Relaxed structures: Cd2SnO4

In Cd2SnO4, one O atom in 16 (4-fold site) was replaced by H or Br. All runs used one cell of 28 atoms, in which the atoms and the lattice relaxed.

H substituting for O (4-fold site) in Cd2SnO4 (Pbam), 1 in 16, relaxed in r2SCAN (doubtful: the result may have an error that comes from the set-up or the analysis):
28
Lattice="0 0 6.4426 5.5928 -0.0179 3.2213 -0.0322 10.0281 0" pbc="T T T"
O 2.024 3.06 1.593
O 0.769 8.185 1.574
O 1.258 0.419 3.221
Cd 3.108 1.77 3.221
Cd 0.342 3.239 3.221
O 4.088 4.565 3.221
O 1.492 5.4 3.221
Cd 5.254 6.749 3.221
Cd 2.442 8.232 3.221
O 4.251 9.617 3.221
O 4.835 1.894 4.81
O 2.024 3.06 4.85
Sn 2.802 4.985 4.832
O 3.583 6.903 4.825
O 0.769 8.185 4.869
Sn 5.493 10.008 4.863
H 1.204 0.509 6.443
Cd 3.144 1.843 6.443
Cd 0.313 3.294 6.443
O 4.094 4.544 6.443
O 1.505 5.444 6.443
Cd 5.285 6.711 6.443
Cd 2.471 8.094 6.443
O 4.147 9.653 6.443
Sn 5.493 10.008 8.022
O 4.835 1.894 8.075
Sn 2.802 4.985 8.054
O 3.583 6.903 8.061

H substituting for O (4-fold site) in Cd2SnO4 (Pbam), 1 in 16, relaxed in PBEsol (doubtful: the result may have an error that comes from the set-up or the analysis):
28
Lattice="0 0 6.442 5.5651 -0.02 3.221 -0.0358 10.0295 0" pbc="T T T"
O 2.016 3.047 1.594
O 0.762 8.176 1.569
O 1.271 0.399 3.221
Cd 3.092 1.769 3.221
Cd 0.334 3.24 3.221
O 4.086 4.58 3.221
O 1.466 5.384 3.221
Cd 5.225 6.745 3.221
Cd 2.424 8.234 3.221
O 4.208 9.634 3.221
O 4.811 1.903 4.813
O 2.016 3.047 4.848
Sn 2.786 4.983 4.832
O 3.559 6.915 4.823
Sn 5.499 -0.02 4.862
O 0.762 8.176 4.873
H 1.226 0.519 6.442
Cd 3.109 1.817 6.442
Cd 0.312 3.288 6.442
O 4.091 4.565 6.442
O 1.479 5.427 6.442
Cd 5.256 6.711 6.442
Cd 2.458 8.098 6.442
O 4.106 9.666 6.442
Sn 5.499 -0.02 8.022
O 4.811 1.903 8.071
Sn 2.786 4.983 8.052
O 3.559 6.915 8.061

H substituting for O (4-fold site) in Cd2SnO4 (Pbam), 1 in 16, relaxed in r2SCAN+rVV10 (doubtful: the result may have an error that comes from the set-up or the analysis):
28
Lattice="0 0 6.4257 5.5793 -0.0215 3.2128 -0.0388 9.9641 0" pbc="T T T"
O 2.014 3.032 1.588
O 0.761 8.125 1.57
O 1.26 0.417 3.213
Cd 3.104 1.76 3.213
Cd 0.337 3.219 3.213
O 4.075 4.529 3.213
O 1.484 5.369 3.213
Cd 5.234 6.701 3.213
Cd 2.429 8.178 3.213
O 4.237 9.551 3.213
O 4.821 1.885 4.799
O 2.014 3.032 4.837
Sn 2.791 4.951 4.819
O 3.57 6.865 4.811
O 0.761 8.125 4.855
Sn 5.475 9.941 4.85
H 1.218 0.511 6.426
Cd 3.124 1.811 6.426
Cd 0.313 3.275 6.426
O 4.082 4.513 6.426
O 1.496 5.413 6.426
Cd 5.264 6.668 6.426
Cd 2.455 8.043 6.426
O 4.132 9.584 6.426
Sn 2.791 4.951 8.032
O 3.57 6.865 8.04
Sn 5.475 9.941 8.001
O 4.821 1.885 8.052

H substituting for O (4-fold site) in Cd2SnO4 (Pbam), 1 in 16, relaxed in HSE06 (doubtful: the result may have an error that comes from the set-up or the analysis):
28
Lattice="0 0 6.4361 5.5838 -0.0113 3.218 -0.0201 10.0589 0" pbc="T T T"
O 2.02 3.089 1.589
O 0.788 8.227 1.572
O 1.243 0.429 3.218
Cd 3.096 1.776 3.218
Cd 0.344 3.244 3.218
O 4.08 4.581 3.218
O 1.501 5.424 3.218
Cd 5.259 6.781 3.218
Cd 2.455 8.266 3.218
O 4.263 9.643 3.218
O 4.827 1.892 4.8
O 2.02 3.089 4.847
Sn 2.804 5.004 4.827
O 3.595 6.911 4.823
O 0.788 8.227 4.864
Sn 5.487 10.041 4.862
H 1.192 0.511 6.436
Cd 3.145 1.868 6.436
Cd 0.309 3.3 6.436
O 4.088 4.555 6.436
O 1.515 5.468 6.436
Cd 5.288 6.732 6.436
Cd 2.487 8.123 6.436
O 4.148 9.686 6.436
Sn 2.804 5.004 8.045
O 3.595 6.911 8.05
Sn 5.487 10.041 8.01
O 4.827 1.892 8.072

Br substituting for O (4-fold site) in Cd2SnO4 (Pbam), 1 in 16, relaxed in r2SCAN:
28
Lattice="0 0 6.5197 5.6415 0.0833 3.2598 0.1479 10.4296 0" pbc="T T T"
O 2.032 3.445 1.602
Sn 2.914 5.333 1.649
O 0.916 8.469 1.606
O 1.143 0.376 3.26
Cd 2.989 1.776 3.26
Cd 0.544 3.677 3.26
O 4.206 4.825 3.26
O 1.624 5.809 3.26
Cd 5.413 7.091 3.26
Cd 2.581 8.603 3.26
O 4.458 9.914 3.26
O 4.75 1.851 4.786
O 2.032 3.445 4.918
Sn 2.914 5.333 4.871
O 3.773 7.201 4.851
O 0.916 8.469 4.914
Sn 5.57 10.352 4.98
Br 1.768 0.613 6.52
Cd 3.551 2.583 6.52
Cd 0.26 3.255 6.52
O 4.206 4.81 6.52
O 1.728 5.909 6.52
Cd 5.441 7.237 6.52
Cd 2.564 8.268 6.52
O 4.455 9.645 6.52
Sn 5.57 10.352 8.06
O 3.773 7.201 8.188
O 4.75 1.851 8.254

Br substituting for O (4-fold site) in Cd2SnO4 (Pbam), 1 in 16, relaxed in PBEsol:
28
Lattice="0 0 6.5206 5.6132 0.088 3.2603 0.156 10.4254 0" pbc="T T T"
O 2.015 3.435 1.597
Sn 2.906 5.331 1.649
O 0.926 8.461 1.604
O 1.152 0.377 3.26
Cd 2.972 1.768 3.26
Cd 0.549 3.676 3.26
O 4.208 4.83 3.26
O 1.605 5.8 3.26
Cd 5.391 7.084 3.26
Cd 2.574 8.606 3.26
O 4.421 9.927 3.26
O 4.72 1.868 4.78
O 2.015 3.435 4.924
Sn 2.906 5.331 4.871
O 3.767 7.207 4.851
O 0.926 8.461 4.916
Sn 5.552 10.357 4.977
Br 1.767 0.611 6.521
Cd 3.537 2.581 6.521
Cd 0.261 3.242 6.521
O 4.199 4.803 6.521
O 1.72 5.913 6.521
Cd 5.423 7.25 6.521
Cd 2.557 8.266 6.521
O 4.432 9.648 6.521
Sn 5.552 10.357 8.064
O 3.767 7.207 8.19
O 4.72 1.868 8.261

Br substituting for O (4-fold site) in Cd2SnO4 (Pbam), 1 in 16, relaxed in r2SCAN+rVV10:
28
Lattice="0 0 6.4953 5.645 0.0627 3.2477 0.112 10.2907 0" pbc="T T T"
O 2.047 3.349 1.612
Sn 2.886 5.246 1.647
O 0.857 8.33 1.594
O 1.171 0.36 3.248
Cd 3.037 1.763 3.248
Cd 0.514 3.535 3.248
O 4.193 4.761 3.248
O 1.587 5.697 3.248
Cd 5.375 6.978 3.248
Cd 2.532 8.49 3.248
O 4.41 9.817 3.248
O 4.811 1.864 4.789
Sn 2.886 5.246 4.848
O 3.716 7.119 4.83
O 2.047 3.349 4.883
O 0.857 8.33 4.901
Sn 5.546 10.207 4.962
Br 1.772 0.582 6.495
Cd 3.537 2.528 6.495
Cd 0.289 3.273 6.495
O 4.201 4.76 6.495
O 1.671 5.764 6.495
Cd 5.398 7.082 6.495
Cd 2.523 8.152 6.495
O 4.417 9.529 6.495
Sn 5.546 10.207 8.029
O 4.811 1.864 8.202
O 3.716 7.119 8.161

Br substituting for O (4-fold site) in Cd2SnO4 (Pbam), 1 in 16, relaxed in HSE06:
28
Lattice="0 0 6.5232 5.6177 0.1119 3.2616 0.1985 10.548 0" pbc="T T T"
O 1.995 3.551 1.588
O 1.001 8.611 1.619
O 1.098 0.417 3.262
Cd 2.932 1.774 3.262
Cd 0.583 3.837 3.262
O 4.194 4.859 3.262
O 1.672 5.921 3.262
Cd 5.448 7.204 3.262
Cd 2.644 8.71 3.262
O 4.513 9.994 3.262
O 4.665 1.838 4.769
O 1.995 3.551 4.936
Sn 2.942 5.407 4.878
O 3.847 7.249 4.865
O 1.001 8.611 4.904
Sn 5.587 10.491 4.984
Br 1.747 0.649 6.523
Cd 3.539 2.62 6.523
Cd 0.232 3.229 6.523
O 4.187 4.813 6.523
O 1.791 6.046 6.523
Cd 5.492 7.405 6.523
Cd 2.614 8.367 6.523
O 4.487 9.759 6.523
Sn 5.587 10.491 8.062
Sn 2.942 5.407 8.169
O 3.847 7.249 8.181
O 4.665 1.838 8.277
